Computed properties of InTaSe4 (P2/c)

InTaSe4 was derived from InTaO4 (P2/c) by replacing O by Se.

How was it computed?
r2SCAN: meta-GGA DFT (our DFT code), gave the structure
PBEsol: plane-wave DFT (our DFT code), relaxed for itself
SevenNet-l3i5: machine-learned potential, relaxed for itself
MS-B86bl: meta-GGA DFT (VASP), relaxed for itself

Computing times, on virtual CPUs of a shared AMD EPYC server
Method | k-points | One run
r2SCAN (our DFT code) | 5×4×5 | 2.1 min on 1 CPU
r2SCAN (VASP) | 5×4×5 | not given
PBEsol (our DFT code) | 5×4×5 | 89 s on 1 CPU
MS-B86bl (VASP) | 5×4×5 | not given
r2SCAN+D3(BJ)-ATM (our DFT code) | 5×4×5 | 61 s on 1 CPU
HSE06 (our DFT code) | 5×4×5 | 74 s on 8 CPUs
HISS+SOC (our DFT code) | 5×4×5 | 7.2 min on 16 CPUs
SevenNet-l3i5 | n/a | under 1 s on 1 CPU
One run is the wall time to compute the 12-atom cell from scratch, at fixed geometry with those k-points, plus any analysis of its bands, orbitals and charges, which differs between methods.

MS-B86bl is a meta-GGA “made simple”, meant for molecules on metals. The density of states is a broadened average over interpolated bands, and can be 20% or more from the value at the Fermi level itself.

Where are the atoms?
{"space_group": "P2/c (No. 13)", "abc_angstrom": [5.97, 7.684, 6.538], "angles": [90, 92.95, 90], "sites": [["Se", "4g", 0.2573, 0.1199, 0.0937], ["Se", "4g", 0.2592, 0.5958, 0.0593], ["In", "2e", 0, 0.157, 0.75], ["Ta", "2f", 0.5, 0.358, 0.25]]}

What is known of its stability?
At 0 K, PBEsol finds a vibration that is very soft or unstable.

What does the calculation predict?
Property | Method and value
Formation energy (eV/atom) | r2SCAN gives −0.651, PBEsol gives −0.494, SevenNet-l3i5 gives −0.520
Volume per atom (Å³) | r2SCAN gives 24.96, PBEsol gives 24.09, SevenNet-l3i5 gives 25.64, MS-B86bl gives 25.41
Bulk modulus (GPa) | SevenNet-l3i5 gives 38
Density of states within 0.4 eV of E_F (states/eV per atom) | r2SCAN gives 0.13, PBEsol gives 0.23, MS-B86bl gives 0.18

It has no band gap in r2SCAN, and the states at the Fermi level are mainly Se p and Ta d.